Relaxed structures: Bi3AsS3

Films of Bi3AsS3 with (010) faces were cut to different thicknesses. Each has the bulk's composition, and bare surfaces. Indices refer to the conventional cell of the ordered crystal (P21/m). The in-plane lattice was held at the bulk's, and all atoms relaxed.

Bi3AsS3 (P21/m), relaxed in HSE06:
{"group": "P2_1/m", "cell": {"a": 8.401, "b": 4.109, "c": 11.657, "beta": 100.23}, "sites": [["As", "2e", 0.3285, 0.25, 0.3532], ["Bi", "2e", 0.0997, 0.75, 0.3485], ["Bi", "2e", 0.2759, 0.25, 0.1071], ["Bi", "2e", 0.3916, 0.25, 0.6497], ["S", "2e", 0.0536, 0.75, 0.1238], ["S", "2e", 0.1802, 0.75, 0.628], ["S", "2e", 0.4827, 0.25, 0.8697]]}

Bi3AsS3 (P21/m), relaxed in r2SCAN+D3(BJ):
{"group": "P2_1/m", "cell": {"a": 8.155, "b": 4.12, "c": 11.438, "beta": 100.08}, "sites": [["As", "2e", 0.3364, 0.25, 0.3551], ["Bi", "2e", 0.0948, 0.75, 0.3536], ["Bi", "2e", 0.2738, 0.25, 0.0987], ["Bi", "2e", 0.3962, 0.25, 0.6476], ["S", "2e", 0.0459, 0.75, 0.123], ["S", "2e", 0.1668, 0.75, 0.6292], ["S", "2e", 0.4782, 0.25, 0.8751]]}

The (010) surface of Bi3AsS3 (P21/m), 4.1 Å film, relaxed in HSE06:
14
Lattice="11.6524 -0.0359 0 -1.4762 8.2741 0 0 0 15.0596" pbc="T T F"
S 1.464 0.397 6.35
S 0.656 4.279 6.41
Bi 3.145 4.889 6.444
Bi 4.04 0.695 6.5
As 6.555 5.411 6.785
S 7.137 1.318 6.982
Bi 9.328 5.982 7.104
Bi 0.848 2.256 7.956
S 3.04 6.92 8.077
As 3.621 2.828 8.275
Bi 7.032 3.349 8.616
S 9.521 3.959 8.65
Bi 6.136 7.544 8.56
S 8.712 7.841 8.71

The (010) surface of Bi3AsS3 (P21/m), 4.1 Å film, relaxed in PBEsol:
14
Lattice="11.3008 0.0005 0 -1.4068 7.9331 0 0 0 15.0596" pbc="T T F"
S 1.301 0.292 6.344
S 0.562 4.154 6.362
Bi 3.124 4.719 6.54
Bi 3.9 0.664 6.564
As 6.4 5.224 6.669
S 6.942 1.273 6.806
Bi 9.286 5.786 7.081
Bi 0.608 2.147 7.978
S 2.952 6.66 8.253
As 3.494 2.71 8.391
Bi 6.77 3.214 8.52
Bi 5.994 7.27 8.496
S 9.332 3.779 8.697
S 8.593 7.641 8.716

The (010) surface of Bi3AsS3 (P21/m), 4.1 Å film, relaxed in r2SCAN:
14
Lattice="11.6283 -0.0106 0 -1.4554 8.2047 0 0 0 15.0596" pbc="T T F"
S 1.434 0.361 6.361
S 0.641 4.264 6.406
Bi 4.027 0.69 6.51
Bi 3.156 4.856 6.462
As 6.563 5.391 6.757
S 7.127 1.324 6.931
Bi 9.369 5.961 7.089
Bi 0.804 2.233 7.971
S 3.046 6.87 8.128
As 3.61 2.803 8.303
Bi 6.146 7.504 8.549
Bi 7.017 3.338 8.597
S 9.531 3.93 8.653
S 8.738 7.833 8.698

The (010) surface of Bi3AsS3 (P21/m), 4.1 Å film, relaxed in r2SCAN+D3(BJ):
14
Lattice="11.4368 0.0018 0 -1.4228 8.0273 0 0 0 15.0596" pbc="T T F"
S 1.355 0.327 6.304
S 0.591 4.172 6.321
Bi 3.945 0.672 6.497
Bi 3.117 4.77 6.457
As 6.478 5.282 6.751
S 7.058 1.299 6.897
Bi 9.309 5.849 7.116
Bi 0.705 2.18 7.943
S 2.956 6.73 8.163
As 3.536 2.747 8.308
Bi 6.897 3.259 8.602
Bi 6.069 7.357 8.562
S 9.423 3.857 8.738
S 8.659 7.702 8.755

The (010) surface of Bi3AsS3 (P21/m), 6.2 Å film, relaxed in HSE06:
21
Lattice="11.6524 -0.0359 0 -1.4762 8.2741 0 0 0 17.1192" pbc="T T F"
As 6.372 5.51 6.496
S 1.66 0.438 6.623
Bi 4.256 0.703 6.588
S 0.912 4.364 6.56
Bi 3.199 4.944 6.569
S 6.803 1.404 6.716
Bi 9.072 5.845 6.712
Bi 0.961 1.968 8.56
As 3.72 2.763 8.56
Bi 6.597 3.376 8.56
S 9.392 4.023 8.56
S 3.295 6.953 8.56
Bi 6.087 7.454 8.56
S 8.968 7.668 8.56
S 6.803 1.404 10.403
Bi 9.072 5.845 10.407
S 1.66 0.438 10.496
Bi 4.256 0.703 10.531
S 0.912 4.364 10.559
Bi 3.199 4.944 10.55
As 6.372 5.51 10.623

The (010) surface of Bi3AsS3 (P21/m), 6.2 Å film, relaxed in PBEsol:
21
Lattice="11.3008 0.0005 0 -1.4068 7.9331 0 0 0 17.1192" pbc="T T F"
As 6.278 5.262 6.446
Bi 4.042 0.643 6.531
Bi 3.215 4.694 6.516
S 0.813 4.22 6.582
S 1.424 0.275 6.656
S 6.643 1.173 6.706
Bi 9.101 5.866 6.717
Bi 0.805 2.009 8.56
As 3.636 2.664 8.56
Bi 6.538 3.29 8.56
S 9.336 4.015 8.56
S 3.006 6.644 8.56
Bi 5.789 7.13 8.56
S 8.547 7.632 8.56
S 6.643 1.173 10.413
Bi 9.101 5.866 10.402
S 1.424 0.275 10.463
S 0.813 4.22 10.537
Bi 4.042 0.643 10.589
Bi 3.215 4.694 10.604
As 6.278 5.262 10.673

The (010) surface of Bi3AsS3 (P21/m), 6.2 Å film, relaxed in r2SCAN:
21
Lattice="11.6283 -0.0106 0 -1.4554 8.2047 0 0 0 17.1192" pbc="T T F"
Bi 4.231 0.696 6.541
Bi 3.209 4.885 6.547
As 6.391 5.47 6.472
S 1.644 0.401 6.619
S 0.884 4.356 6.602
S 6.84 1.348 6.715
Bi 9.089 5.86 6.698
Bi 0.944 1.977 8.56
As 3.729 2.748 8.56
Bi 6.629 3.372 8.56
S 9.424 4.025 8.56
S 3.252 6.908 8.56
Bi 6.049 7.437 8.56
S 8.923 7.696 8.56
S 6.84 1.348 10.404
Bi 9.089 5.86 10.421
S 1.644 0.401 10.5
S 0.884 4.356 10.517
Bi 4.231 0.696 10.579
Bi 3.209 4.885 10.572
As 6.391 5.47 10.648

The (010) surface of Bi3AsS3 (P21/m), 6.2 Å film, relaxed in r2SCAN+D3(BJ):
21
Lattice="11.4368 0.0018 0 -1.4228 8.0273 0 0 0 17.1192" pbc="T T F"
As 6.318 5.351 6.446
Bi 4.144 0.69 6.504
Bi 3.177 4.774 6.522
S 1.566 0.333 6.623
S 0.836 4.261 6.584
S 6.78 1.277 6.708
Bi 9.027 5.804 6.696
Bi 0.872 1.937 8.56
As 3.67 2.695 8.56
Bi 6.564 3.32 8.56
S 9.343 3.972 8.56
S 3.119 6.777 8.56
Bi 5.91 7.28 8.56
S 8.731 7.626 8.56
S 6.78 1.277 10.411
Bi 9.027 5.804 10.423
S 1.566 0.333 10.496
S 0.836 4.261 10.535
Bi 4.144 0.69 10.615
Bi 3.177 4.774 10.597
As 6.318 5.351 10.674

The (010) surface of Bi3AsS3 (P21/m), 8.2 Å film, relaxed in HSE06:
28
Lattice="11.6524 -0.0359 0 -1.4762 8.2741 0 0 0 19.1788" pbc="T T F"
S 1.36 0.333 6.409
Bi 3.872 0.62 6.428
S 0.538 4.255 6.44
Bi 2.951 4.86 6.38
As 6.487 5.435 6.545
S 7.064 1.287 6.811
Bi 9.239 5.959 6.962
Bi 0.772 2.209 8.141
S 2.98 6.891 8.059
As 3.544 2.787 8.166
Bi 6.863 3.364 8.404
Bi 6.026 7.5 8.382
S 9.385 4.014 8.633
S 8.659 7.787 8.657
S 1.518 0.451 10.522
S 0.791 4.225 10.546
Bi 4.15 0.738 10.796
Bi 3.313 4.874 10.775
As 6.632 5.452 11.013
Bi 9.404 6.029 11.038
S 7.196 1.347 11.119
Bi 0.937 2.279 12.217
S 3.112 6.952 12.367
As 3.689 2.804 12.634
S 9.639 3.984 12.738
Bi 7.225 3.378 12.799
Bi 6.304 7.618 12.751
S 8.816 7.905 12.77

The (010) surface of Bi3AsS3 (P21/m), 8.2 Å film, relaxed in PBEsol:
28
Lattice="11.3008 0.0005 0 -1.4068 7.9331 0 0 0 19.1788" pbc="T T F"
S 1.21 0.249 6.416
S 0.459 4.145 6.41
Bi 3.756 0.589 6.496
Bi 2.938 4.728 6.47
As 6.33 5.244 6.457
S 6.832 1.231 6.693
Bi 9.214 5.772 6.976
Bi 0.563 2.128 8.201
As 3.416 2.689 8.277
Bi 6.595 3.246 8.348
S 2.876 6.638 8.26
Bi 5.868 7.194 8.37
S 9.187 3.835 8.715
S 8.505 7.555 8.732
S 1.389 0.378 10.447
S 0.707 4.099 10.464
Bi 4.026 0.74 10.809
Bi 3.299 4.688 10.831
S 7.018 1.295 10.919
As 6.478 5.244 10.901
Bi 9.331 5.806 10.977
Bi 0.68 2.162 12.203
S 3.062 6.703 12.486
As 3.564 2.69 12.721
Bi 6.956 3.205 12.709
Bi 6.138 7.345 12.683
S 9.435 3.788 12.769
S 8.684 7.684 12.763

The (010) surface of Bi3AsS3 (P21/m), 8.2 Å film, relaxed in r2SCAN:
28
Lattice="11.6283 -0.0106 0 -1.4554 8.2047 0 0 0 19.1788" pbc="T T F"
S 1.328 0.301 6.403
Bi 3.85 0.613 6.411
S 0.516 4.24 6.423
Bi 2.946 4.835 6.368
As 6.499 5.411 6.512
S 7.058 1.29 6.761
Bi 9.28 5.934 6.968
S 2.978 6.843 8.09
Bi 0.729 2.188 8.155
As 3.529 2.768 8.163
Bi 6.831 3.348 8.382
Bi 6.017 7.451 8.369
S 9.384 3.978 8.658
S 8.67 7.767 8.677
S 1.503 0.427 10.502
S 0.789 4.216 10.521
Bi 4.155 0.743 10.809
Bi 3.342 4.846 10.797
As 6.643 5.426 11.016
Bi 9.444 6.006 11.024
S 7.195 1.351 11.088
Bi 0.893 2.26 12.21
S 3.115 6.904 12.418
As 3.674 2.783 12.667
Bi 7.227 3.359 12.81
S 9.657 3.954 12.755
Bi 6.323 7.581 12.767
S 8.845 7.893 12.776

The (010) surface of Bi3AsS3 (P21/m), 8.2 Å film, relaxed in r2SCAN+D3(BJ):
28
Lattice="11.4368 0.0018 0 -1.4228 8.0273 0 0 0 19.1788" pbc="T T F"
S 1.219 0.278 6.35
Bi 2.88 4.75 6.339
Bi 3.743 0.599 6.375
S 0.436 4.149 6.358
As 6.392 5.295 6.513
S 6.955 1.259 6.732
Bi 9.197 5.823 7.007
Bi 0.622 2.142 8.142
As 3.436 2.717 8.144
S 2.864 6.704 8.094
Bi 6.682 3.265 8.388
Bi 5.902 7.292 8.385
S 9.243 3.872 8.718
S 8.535 7.642 8.733
S 1.479 0.387 10.446
S 0.771 4.157 10.461
Bi 4.112 0.737 10.794
Bi 3.332 4.764 10.791
As 6.578 5.312 11.035
Bi 9.392 5.887 11.036
S 7.15 1.326 11.085
Bi 0.817 2.206 12.172
S 3.059 6.771 12.447
As 3.622 2.734 12.666
Bi 7.134 3.28 12.839
S 9.578 3.88 12.821
Bi 6.271 7.43 12.803
S 8.795 7.751 12.829

The (010) surface of Bi3AsS3 (P21/m), 10.3 Å film, relaxed in HSE06:
35
Lattice="11.6524 -0.0359 0 -1.4762 8.2741 0 0 0 21.2384" pbc="T T F"
As 6.498 5.502 6.424
Bi 4.129 0.641 6.613
S 0.814 4.323 6.608
Bi 3.13 4.939 6.573
S 1.599 0.298 6.711
S 6.921 1.351 6.696
Bi 9.229 5.932 6.803
Bi 6.783 3.392 8.349
As 3.681 2.767 8.449
S 3.208 6.939 8.374
Bi 6.116 7.483 8.391
Bi 0.907 2.068 8.487
S 9.4 4.006 8.524
S 8.835 7.804 8.521
S 1.536 0.529 10.619
Bi 4.293 0.906 10.619
S 6.836 1.43 10.619
S 0.895 4.24 10.619
Bi 3.251 4.845 10.619
As 6.371 5.506 10.619
Bi 9.123 5.941 10.619
S 9.4 4.006 12.714
S 8.835 7.804 12.718
Bi 0.907 2.068 12.751
As 3.681 2.767 12.789
Bi 6.116 7.483 12.847
Bi 6.783 3.392 12.89
S 3.208 6.939 12.865
Bi 9.229 5.932 14.435
S 1.599 0.298 14.528
S 6.921 1.351 14.542
Bi 4.129 0.641 14.625
S 0.814 4.323 14.631
Bi 3.13 4.939 14.665
As 6.498 5.502 14.814

The (010) surface of Bi3AsS3 (P21/m), 10.3 Å film, relaxed in PBEsol:
35
Lattice="11.3008 0.0005 0 -1.4068 7.9331 0 0 0 21.2384" pbc="T T F"
As 6.342 5.265 6.418
Bi 3.933 0.572 6.546
S 1.368 0.269 6.627
S 6.701 1.211 6.643
S 0.717 4.229 6.598
Bi 3.148 4.803 6.558
Bi 9.228 5.792 6.826
As 3.584 2.684 8.406
Bi 6.595 3.25 8.372
Bi 5.93 7.199 8.428
Bi 0.715 2.125 8.469
S 9.275 3.816 8.536
S 3.035 6.679 8.492
S 8.619 7.59 8.593
S 1.407 0.462 10.619
Bi 4.06 0.784 10.619
S 6.722 1.259 10.619
S 0.77 4.121 10.619
Bi 3.259 4.656 10.619
As 6.237 5.214 10.619
Bi 9.109 5.723 10.619
S 8.619 7.59 12.645
S 9.275 3.816 12.703
S 3.035 6.679 12.747
Bi 0.715 2.125 12.77
As 3.584 2.684 12.832
Bi 5.93 7.199 12.81
Bi 6.595 3.25 12.867
Bi 9.228 5.792 14.412
S 1.368 0.269 14.611
S 6.701 1.211 14.595
S 0.717 4.229 14.641
Bi 3.933 0.572 14.693
Bi 3.148 4.803 14.68
As 6.342 5.265 14.82

The (010) surface of Bi3AsS3 (P21/m), 10.3 Å film, relaxed in r2SCAN:
35
Lattice="11.6283 -0.0106 0 -1.4554 8.2047 0 0 0 21.2384" pbc="T T F"
As 6.509 5.46 6.406
Bi 3.134 4.906 6.546
Bi 4.107 0.64 6.56
S 0.788 4.31 6.601
S 1.568 0.303 6.673
S 6.923 1.324 6.667
Bi 9.254 5.917 6.795
As 3.692 2.76 8.437
Bi 6.779 3.378 8.359
S 3.189 6.896 8.383
Bi 6.104 7.446 8.379
Bi 0.882 2.089 8.478
S 9.43 3.974 8.521
S 8.829 7.792 8.528
S 1.531 0.499 10.619
Bi 4.257 0.857 10.619
S 6.852 1.385 10.619
S 0.878 4.244 10.619
Bi 3.276 4.822 10.619
As 6.394 5.448 10.619
Bi 9.173 5.914 10.619
S 9.43 3.974 12.717
S 8.829 7.792 12.71
Bi 0.882 2.089 12.761
As 3.692 2.76 12.802
Bi 6.779 3.378 12.879
S 3.189 6.896 12.855
Bi 6.104 7.446 12.859
Bi 9.254 5.917 14.443
S 1.568 0.303 14.565
S 6.923 1.324 14.571
S 0.788 4.31 14.638
Bi 4.107 0.64 14.679
Bi 3.134 4.906 14.693
As 6.509 5.46 14.832

The (010) surface of Bi3AsS3 (P21/m), 10.3 Å film, relaxed in r2SCAN+D3(BJ):
35
Lattice="11.4368 0.0018 0 -1.4228 8.0273 0 0 0 21.2384" pbc="T T F"
As 6.426 5.341 6.399
Bi 4.015 0.634 6.521
Bi 3.104 4.805 6.532
S 1.479 0.288 6.642
S 6.844 1.279 6.639
S 0.741 4.213 6.567
Bi 9.193 5.823 6.809
As 3.632 2.712 8.435
Bi 6.678 3.311 8.369
S 3.086 6.765 8.39
Bi 5.997 7.304 8.385
Bi 0.798 2.067 8.48
S 9.337 3.875 8.537
S 8.695 7.68 8.551
S 1.479 0.446 10.619
Bi 4.163 0.8 10.619
S 6.791 1.318 10.619
S 0.831 4.181 10.619
Bi 3.257 4.737 10.619
As 6.316 5.31 10.619
Bi 9.116 5.806 10.619
S 9.337 3.875 12.701
S 8.695 7.68 12.687
Bi 0.798 2.067 12.758
As 3.632 2.712 12.804
S 3.086 6.765 12.848
Bi 6.678 3.311 12.87
Bi 5.997 7.304 12.853
Bi 9.193 5.823 14.43
S 1.479 0.288 14.596
S 6.844 1.279 14.6
Bi 4.015 0.634 14.717
S 0.741 4.213 14.671
Bi 3.104 4.805 14.707
As 6.426 5.341 14.839
